Relaxed structures: ZrTaSnSe6

Sheets with different numbers of (001) layers were taken from layered ZrTaSnSe6, stacked as in the bulk. Indices refer to the conventional cell of the ordered crystal (Cm). Each sheet stands free in vacuum, and its atoms and in-plane lattice relaxed.

ZrTaSnSe6 (Cm), relaxed in r2SCAN+D3(BJ):
{"group": "Cm", "cell": {"a": 19.8, "b": 3.686, "c": 6.152, "beta": 90.53}, "sites": [["Se", "2a", 0.0488, 0.5, 0.7552], ["Se", "2a", 0.1026, 0, 0.2449], ["Se", "2a", 0.2264, 0, 0.7417], ["Se", "2a", 0.2821, 0.5, 0.2606], ["Se", "2a", 0.3927, 0.5, 0.7393], ["Se", "2a", 0.4483, 0, 0.2573], ["Sn", "2a", 0.1683, 0.5, 0], ["Ta", "2a", 0.4946, 0.5, 0.9981], ["Zr", "2a", 0.3361, 0, 0.0029]]}

A sheet of ZrTaSnSe6 (Cm), 1 layer, relaxed in r2SCAN+D3(BJ):
9
Lattice="10.0663 -0.018 0 -0.6709 3.6315 0 0 0 16.2633" pbc="T T F"
Se 8.712 1.61 6.535
Se 5.122 2.824 6.521
Se 2.002 0.37 6.635
Zr 6.532 1.207 8.097
Ta 9.295 3.595 8.13
Sn 2.935 2.42 8.16
Se 0.621 1.992 9.638
Se 4.433 0.819 9.739
Se 7.325 3.231 9.722

A sheet of ZrTaSnSe6 (Cm), 1 layer, relaxed in rVV10:
9
Lattice="10.2685 -0.0082 0 -0.6807 3.6846 0 0 0 16.2633" pbc="T T F"
Se 8.888 1.642 6.519
Se 5.271 2.879 6.482
Se 1.994 0.368 6.603
Zr 6.657 1.23 8.088
Ta 9.48 3.656 8.142
Sn 3.004 2.46 8.159
Se 0.606 2.017 9.67
Se 7.464 3.284 9.737
Se 4.575 0.845 9.778

A sheet of ZrTaSnSe6 (Cm), 2 layers, relaxed in r2SCAN+D3(BJ):
18
Lattice="10.0668 -0.0163 0 -0.6703 3.6282 0 0 0 22.3714" pbc="T T F"
Se 8.72 1.611 6.517
Se 5.13 2.824 6.474
Se 1.989 0.367 6.606
Zr 6.53 1.206 8.062
Sn 2.945 2.42 8.1
Ta 9.286 3.592 8.127
Se 0.626 1.992 9.615
Se 4.427 0.818 9.69
Se 7.308 3.226 9.695
Se 8.762 1.619 12.673
Se 5.191 2.835 12.68
Se 2.053 0.379 12.761
Zr 6.599 1.219 14.256
Sn 2.988 2.428 14.299
Ta 9.358 3.605 14.254
Se 0.68 2.002 15.769
Se 4.483 0.828 15.878
Se 7.396 3.242 15.871

A sheet of ZrTaSnSe6 (Cm), 2 layers, relaxed in rVV10:
18
Lattice="10.2868 -0.0048 0 -0.6807 3.6846 0 0 0 22.3714" pbc="T T F"
Se 5.286 2.882 6.45
Se 8.909 1.646 6.52
Se 1.979 0.366 6.595
Zr 6.665 1.231 8.066
Sn 3.024 2.464 8.11
Ta 9.484 3.657 8.163
Se 4.575 0.845 9.749
Se 0.608 2.017 9.666
Se 7.454 3.282 9.725
Se 8.942 1.652 12.636
Se 5.36 2.895 12.639
Se 2.045 0.378 12.692
Ta 9.571 3.673 14.229
Zr 6.742 1.246 14.259
Sn 3.07 2.472 14.279
Se 0.67 2.029 15.769
Se 4.629 0.855 15.906
Se 7.566 3.303 15.876
